Relaxed structures: NaLaZr2O6

Biaxial strain was applied to NaLaZr2O6 in the (001) plane. Positive strain is tensile. Indices refer to the conventional cell of the ordered crystal (Imm2). The atoms and the rest of the lattice relaxed, so that the only stress is the imposed one.

NaLaZr2O6 (Imm2), +1.2% biaxial strain in the (001) plane, relaxed in PBEsol:
{"group": "Imm2", "cell": {"a": 5.851, "b": 8.153, "c": 5.677}, "sites": [["La", "2b", 0, 0.5, 0.4766], ["Na", "2a", 0, 0, 0.5115], ["O", "2a", 0, 0, 0.0889], ["O", "2b", 0, 0.5, 0.8901], ["O", "8e", 0.2395, 0.3054, 0.2598], ["Zr", "4d", 0, 0.2467, 0.9968]]}

NaLaZr2O6 (Imm2), +2.4% biaxial strain in the (001) plane, relaxed in PBEsol:
{"group": "Imm2", "cell": {"a": 5.921, "b": 8.25, "c": 5.625}, "sites": [["La", "2b", 0, 0.5, 0.5258], ["Na", "2a", 0, 0, 0.4889], ["O", "2a", 0, 0, 0.9143], ["O", "2b", 0, 0.5, 0.1083], ["O", "8e", 0.2381, 0.3046, 0.7389], ["Zr", "4d", 0, 0.2455, 0.0036]]}

NaLaZr2O6 (Imm2), +3.6% biaxial strain in the (001) plane, relaxed in PBEsol:
{"group": "Imm2", "cell": {"a": 5.99, "b": 8.346, "c": 5.571}, "sites": [["La", "2b", 0, 0.5, 0.5283], ["Na", "2a", 0, 0, 0.4891], ["O", "2a", 0, 0, 0.9176], ["O", "2b", 0, 0.5, 0.1072], ["O", "8e", 0.2368, 0.3039, 0.7375], ["Zr", "4d", 0, 0.2442, 0.004]]}

NaLaZr2O6 (Imm2), +3.6% biaxial strain in the (001) plane, relaxed in r2SCAN:
{"group": "Imm2", "cell": {"a": 6.016, "b": 8.387, "c": 5.597}, "sites": [["La", "2b", 0, 0.5, 0.5265], ["Na", "2a", 0, 0, 0.4877], ["O", "2a", 0, 0, 0.9166], ["O", "2b", 0, 0.5, 0.1062], ["O", "8e", 0.2383, 0.3033, 0.739], ["Zr", "4d", 0, 0.244, 0.0035]]}

NaLaZr2O6 (Imm2), +3.6% biaxial strain in the (001) plane, other dimensions held, relaxed in PBEsol:
{"group": "Imm2", "cell": {"a": 5.99, "b": 8.346, "c": 5.729}, "sites": [["La", "2b", 0, 0.5, 0.527], ["Na", "2a", 0, 0, 0.4947], ["O", "2a", 0, 0, 0.9233], ["O", "2b", 0, 0.5, 0.1092], ["O", "8e", 0.2355, 0.3018, 0.7348], ["Zr", "4d", 0, 0.2457, 0.0033]]}
